Relaxed structures: MgSiAs2

In MgSiAs2, one As atom in 16 was replaced by P, S or Te. All runs used one cell of 32 atoms, in which the atoms and the lattice relaxed.

P substituting for As in MgSiAs2 (I-42d), 1 in 16, relaxed in r2SCAN (VASP):
32
Lattice="-5.9066 -5.8967 -0.0078 -5.9066 5.8967 0.0078 5.9066 -0.0141 -10.6537" pbc="T T T"
Mg 2.907 -2.931 -10.592
Si 0.017 -0.058 -10.617
As -1.256 -4.426 -9.324
As -4.643 -1.486 -9.324
P 1.21 -1.486 -9.324
As -1.256 1.454 -9.324
Mg 2.907 -0.042 -8.055
Si 0.017 -2.915 -8.031
Mg -2.958 -0.003 -7.989
Si -0.001 2.932 -7.986
As -1.464 -1.681 -6.671
As -4.427 1.711 -6.68
As 1.487 1.668 -6.667
As -1.489 4.212 -6.676
Mg -5.907 0.007 -5.364
Si -2.937 -2.961 -5.346
Mg 0.011 -0.008 -5.313
Si -2.952 2.952 -5.322
As -4.212 -1.475 -4.027
As -7.58 1.469 -3.993
As -1.689 1.469 -3.993
As -4.212 4.413 -3.959
Mg -5.896 -2.951 -2.681
Si -2.952 -0.014 -2.665
Si -8.844 0.002 -2.648
Mg -5.907 2.93 -2.623
As -4.42 -4.627 -1.327
As -7.37 -1.278 -1.323
As -1.489 -1.274 -1.31
As -4.427 1.227 -1.307
Si -5.908 -5.891 -0.008
Mg -2.958 2.941 0.003

P substituting for As in MgSiAs2 (I-42d), 1 in 16, relaxed in PBEsol (VASP):
32
Lattice="-5.9336 -5.9221 -0.0082 -5.9336 5.9221 0.0082 5.9336 -0.0151 -10.5604" pbc="T T T"
Mg 2.915 -2.943 -10.489
Si 0.016 -0.062 -10.524
As -1.259 -4.446 -9.24
As -4.665 -1.494 -9.242
P 1.211 -1.494 -9.242
As -1.259 1.459 -9.244
Si 0.016 -2.925 -7.961
Mg 2.915 -0.045 -7.996
Mg -2.972 -0.002 -7.921
Si -0.002 2.943 -7.915
As -1.471 -1.686 -6.613
As -4.445 1.722 -6.624
As 1.496 1.674 -6.61
As -1.499 4.232 -6.622
Si -2.948 -2.974 -5.3
Mg -5.934 0.009 -5.325
Mg 0.013 -0.008 -5.265
Si -2.965 2.966 -5.273
As -4.232 -1.481 -3.997
As -7.612 1.475 -3.958
As -1.697 1.475 -3.958
As -4.232 4.43 -3.919
Mg -5.921 -2.965 -2.66
Si -8.882 0.002 -2.624
Si -2.965 -0.017 -2.643
Mg -5.934 2.941 -2.591
As -4.438 -4.646 -1.314
As -7.404 -1.287 -1.312
As -1.499 -1.282 -1.295
As -4.445 1.227 -1.292
Si -5.936 -5.916 -0.01
Mg -2.972 2.952 0.005

S substituting for As in MgSiAs2 (I-42d), 1 in 16, relaxed in r2SCAN (VASP):
32
Lattice="-5.8348 -5.9192 0.0471 -5.8348 5.9192 -0.0471 5.8348 0.0842 -10.7782" pbc="T T T"
Si -0.013 5.98 -10.815
Mg 2.803 -2.796 -10.644
As -1.278 1.596 -9.462
As -1.278 -4.408 -9.376
As -4.578 -1.406 -9.419
S 1.051 -1.406 -9.419
Mg 2.803 -0.016 -8.194
Mg -2.838 0.008 -8.078
Si -0.013 3.046 -8.117
Si 0.069 -3.068 -7.984
As 1.447 1.737 -6.806
As -1.536 4.287 -6.805
As -1.39 -1.709 -6.725
As -4.327 1.611 -6.645
Si -2.894 -2.953 -5.395
Mg -5.874 -0.023 -5.359
Mg 0.038 0.041 -5.412
Si -2.905 2.981 -5.378
As -7.5 1.511 -4.054
As -1.615 1.511 -4.054
As -4.157 4.5 -4.061
As -4.157 -1.477 -4.046
Si -2.905 0.042 -2.729
Si -8.729 0.057 -2.665
Mg -5.874 3.046 -2.748
Mg -5.797 -2.937 -2.648
As -4.327 1.411 -1.462
As -4.387 -4.634 -1.254
As -1.536 -1.264 -1.302
As -7.225 -1.187 -1.335
Si -5.765 0.171 -0.076
Mg -8.672 -2.904 0.018

S substituting for As in MgSiAs2 (I-42d), 1 in 16, relaxed in PBEsol (VASP):
32
Lattice="-5.8758 -5.9436 0.034 -5.8758 5.9436 -0.034 5.8758 0.0619 -10.6408" pbc="T T T"
Si -0.015 5.984 -10.671
Mg 2.821 -2.834 -10.494
As -1.286 -4.44 -9.273
As -4.616 -1.432 -9.302
S 1.053 -1.432 -9.302
As -1.286 1.577 -9.332
Mg 2.821 -0.03 -8.11
Mg -2.871 -0.006 -7.97
Si -0.015 3.039 -8.002
Si 0.061 -3.076 -7.91
As 1.465 1.725 -6.719
As -1.552 4.296 -6.718
As -1.394 -1.717 -6.646
As -4.358 1.635 -6.571
Si -2.906 -2.98 -5.343
Mg -5.918 -0.023 -5.314
Mg 0.048 0.028 -5.329
Si -2.927 2.993 -5.297
As -4.18 -1.485 -4.026
As -7.543 1.509 -3.999
As -1.627 1.509 -3.999
As -4.18 4.504 -3.972
Si -2.927 0.025 -2.7
Mg -5.918 3.042 -2.684
Mg -5.828 -2.953 -2.635
Si -8.782 0.055 -2.621
As -4.358 1.384 -1.426
As -1.552 -1.278 -1.279
As -7.27 -1.208 -1.318
As -4.41 -4.651 -1.244
Si -5.815 0.151 -0.054
Mg -8.747 -2.919 0.007

Te substituting for As in MgSiAs2 (I-42d), 1 in 16, relaxed in r2SCAN (VASP):
32
Lattice="-5.8712 -5.968 0.0782 -5.8712 5.968 -0.0782 5.8712 0.1405 -10.8722" pbc="T T T"
Si 0.009 6.077 -10.94
Mg -2.838 -2.77 -10.829
As -4.603 -1.369 -9.494
Te 1.094 -1.369 -9.494
As -1.298 1.687 -9.548
As -1.298 -4.425 -9.439
Mg -2.838 0.032 -8.158
Si 0.009 3.121 -8.204
Mg 2.998 0.109 -8.054
Si -0.012 -3.184 -7.901
As 1.436 1.808 -6.841
As -1.481 4.315 -6.812
As -1.459 -1.731 -6.727
As -4.356 1.576 -6.656
Mg 0.004 0.07 -5.498
Si -2.967 -2.933 -5.374
Si -2.921 3.007 -5.45
Mg -5.899 -0.021 -5.302
As -4.196 4.566 -4.215
As -7.6 1.545 -4.097
As -1.639 1.545 -4.097
As -4.196 -1.476 -3.978
Mg -5.899 3.11 -2.891
Si -8.838 0.055 -2.741
Si -2.921 0.083 -2.744
Mg -5.868 -2.949 -2.617
As -4.356 1.514 -1.537
As -1.481 -1.226 -1.381
As -7.33 -1.147 -1.388
As -4.436 -4.687 -1.274
Si -5.883 0.306 -0.214
Mg -8.744 2.981 -0.139

Te substituting for As in MgSiAs2 (I-42d), 1 in 16, relaxed in PBEsol (VASP):
32
Lattice="-5.9054 -5.9902 0.0707 -5.9054 5.9902 -0.0707 5.9054 0.129 -10.7491" pbc="T T T"
Si 0.009 6.087 -10.813
Mg -2.861 -2.791 -10.711
As -1.308 -4.448 -9.35
As -4.634 -1.385 -9.388
Te 1.109 -1.385 -9.388
As -1.308 1.679 -9.425
Mg -2.861 0.022 -8.064
Si 0.009 3.124 -8.104
Mg 3.026 0.102 -7.949
Si -0.02 -3.196 -7.827
As 1.446 1.806 -6.764
As -1.465 -1.738 -6.656
As -1.482 4.324 -6.723
As -4.384 1.586 -6.587
Mg 0.001 0.07 -5.437
Si -2.94 3.017 -5.387
Si -2.983 -2.95 -5.321
Mg -5.932 -0.022 -5.233
As -4.217 4.582 -4.164
As -7.647 1.546 -4.049
As -1.657 1.546 -4.049
As -4.217 -1.491 -3.934
Mg -5.932 3.114 -2.865
Si -8.889 0.052 -2.705
Si -2.94 0.075 -2.711
Mg -5.905 -2.968 -2.589
As -4.384 1.505 -1.51
As -7.371 -1.16 -1.371
As -1.482 -1.233 -1.374
As -4.459 -4.705 -1.262
Si -5.926 0.297 -0.199
Mg -8.784 2.989 -0.148
